Relaxed structures: Ni2SiO4

In Ni2SiO4, every Ni atom was replaced by Mg, Fe, Co or Zn. Each began in the structure of Ni2SiO4, and the atoms and the lattice relaxed within its symmetry.

Zn2SiO4 (Fd-3m), held on the lattice of Ni2SiO4, relaxed in PBEsol (VASP):
{"group": "Fd-3m", "origin": 2, "cell": {"a": 8.022}, "sites": [["O", "32e", 0.0063, 0.0063, 0.7437], ["Si", "8b", 0.125, 0.125, 0.625], ["Zn", "16c", 0, 0, 0]]}
